Crystal record: Ta4Ti3C7 (R3m)

The starting structure is that of TaC (Fm-3m), with 3/7 of the Ta replaced by Ti in one ordered arrangement.

Structure relaxed by r2SCAN in a DFT program. Relaxed separately: PBEsol and the machine-learned potential PET-MAD-S 1.6.

Computing times, on virtual CPUs of a shared AMD EPYC server
Method | k-points | One run
r2SCAN | 12×12×12 | 3.2 min on 2 CPUs
PBEsol | 12×12×12 | 47 s on 6 CPUs
PET-MAD-S 1.6 | n/a | under 1 s on 1 CPU
One run is the wall time to compute the 14-atom cell from scratch, at fixed geometry with those k-points, plus any analysis of its bands, orbitals and charges, which differs between methods.

The formation energy's elemental references include diamond-cubic C. The density of states is a broadened average over interpolated bands, and can be 20% or more from the value at the Fermi level itself.

Formation energy (eV/atom): r2SCAN gives −0.906, PBEsol gives −0.820, PET-MAD-S 1.6 gives −0.901
Bulk modulus (GPa): PET-MAD-S 1.6 gives 244
Density of states within 0.4 eV of E_F (states/eV per atom): r2SCAN gives 0.28, PBEsol gives 0.29

At 0 K, PET-MAD-S 1.6 finds no imaginary vibration in a supercell of 56 atoms.

data_Ta4Ti3C7
_symmetry_space_group_name_H-M 'R3m'
_symmetry_Int_Tables_number 160
_cell_length_a 3.121
_cell_length_b 3.121
_cell_length_c 53.382
_cell_angle_alpha 90
_cell_angle_beta 90
_cell_angle_gamma 120
loop_
_atom_site_label
_atom_site_fract_x
_atom_site_fract_y
_atom_site_fract_z
C1 0 0 0.3565
C2 0 0 0.0718
C3 0 0 0.7867
C4 0 0 0.5003
C5 0 0 0.2149
C6 0 0 0.9282
C7 0 0 0.6416
Ti1 0 0 0.1435
Ti2 0 0 0.572
Ti3 0 0 0.2844
Ta1 0 0 0.9987
Ta2 0 0 0.7141
Ta3 0 0 0.4296
Ta4 0 0 0.8577